Relaxed structures: ScNbO4

In ScNbO4, every Sc atom was replaced by Ti or La. Each began in the structure of ScNbO4, and the atoms and the lattice relaxed within its symmetry.

TiNbO4 (P-4m2), held on the lattice of ScNbO4, spin-polarized, relaxed in PBE (VASP):
{"group": "P-4m2", "cell": {"a": 3.516, "c": 5.266}, "sites": [["Nb", "1c", 0.5, 0.5, 0.5], ["O", "2g", 0, 0.5, 0.1716], ["O", "2g", 0, 0.5, 0.6677], ["Ti", "1a", 0, 0, 0]]}
